Relaxed structures: FeIn2S4

In FeIn2S4, one S atom in 16 was replaced by O, P or Cl. All runs used one cell of 28 atoms, in which the atoms and the lattice relaxed.

O substituting for S in FeIn2S4 (I41/amd), 1 in 16, spin-polarized, relaxed in PBEsol:
28
Lattice="6.003 -4.2181 0 0 0 -7.3722 6.0244 8.4665 0" pbc="T T T"
S 3.757 -0.965 -5.584
In 2.329 3.088 -5.632
In 8.27 5.332 -5.553
S 0.766 1.053 -5.545
S 6.768 3.139 -5.535
S 3.786 5.228 -5.548
In 5.263 -2.012 -3.686
In 2.255 -0.014 -3.686
S 6.874 -0.032 -3.686
S 3.788 2.094 -3.686
Fe 6.048 2.054 -3.686
Fe 10.506 2.116 -3.686
S 9.782 4.289 -3.686
S 6.767 6.34 -3.686
S 3.757 -0.965 -1.788
S 0.766 1.053 -1.827
S 6.768 3.139 -1.837
S 3.786 5.228 -1.824
In 8.27 5.332 -1.819
In 2.329 3.088 -1.741
S 6.713 0.023 0
Fe 4.372 0.423 0
In 8.287 2.084 0
O 3.686 2.29 0
In 5.194 4.022 0
S 9.768 4.229 0
S 6.705 6.281 0
Fe 6.028 8.429 0

P substituting for S in FeIn2S4 (I41/amd), 1 in 16, spin-polarized, relaxed in PBEsol:
28
Lattice="6.0573 -4.2799 0 0 0 -7.4356 6.078 8.589 0" pbc="T T T"
S 6.786 -3.214 -5.567
S 3.77 -1.06 -5.569
S 9.856 1.126 -5.566
In 2.319 3.199 -5.609
S 6.859 3.235 -5.559
In 8.335 5.385 -5.575
In 5.297 -2.122 -3.718
In 2.27 0.028 -3.718
S 6.882 -0.047 -3.718
S 3.827 2.137 -3.718
Fe 6.107 2.119 -3.718
Fe 10.609 2.196 -3.718
S 9.854 4.346 -3.718
S 6.842 6.467 -3.718
S 6.786 -3.214 -1.869
S 3.77 -1.06 -1.866
S 9.856 1.126 -1.87
S 6.859 3.235 -1.877
In 8.335 5.385 -1.86
In 2.319 3.199 -1.826
Fe 4.539 0.012 0
S 6.792 0.045 0
P 3.787 2.143 0
In 8.344 2.157 0
In 5.279 4.236 0
S 9.843 4.317 0
S 6.801 6.396 0
Fe 6.068 8.568 0

Cl substituting for S in FeIn2S4 (I41/amd), 1 in 16, spin-polarized, relaxed in PBEsol:
28
Lattice="6.0733 -4.3099 0 0 0 -7.4366 6.0606 8.602 0" pbc="T T T"
S 9.842 1.047 -5.596
S 0.809 1.094 -5.578
S 6.778 3.242 -5.611
In 8.35 5.353 -5.566
S 3.815 -1.131 -5.549
In 8.262 -1.002 -5.487
In 5.314 -2.233 -3.718
In 2.295 -0.016 -3.718
S 6.723 0.05 -3.718
S 3.751 2.176 -3.718
Fe 6.023 2.226 -3.718
S 9.853 4.242 -3.718
Fe 4.559 6.41 -3.718
S 6.836 6.44 -3.718
S 3.815 -1.131 -1.888
In 8.262 -1.002 -1.95
S 0.809 1.094 -1.858
In 8.35 5.353 -1.871
S 9.842 1.047 -1.841
S 6.778 3.242 -1.825
Fe 6.078 -4.264 0
Fe 4.615 -0.188 0
S 6.881 -0.041 0
Cl 3.847 2.011 0
In 8.323 2.17 0
S 9.856 4.291 0
In 5.364 4.477 0
S 6.888 6.52 0
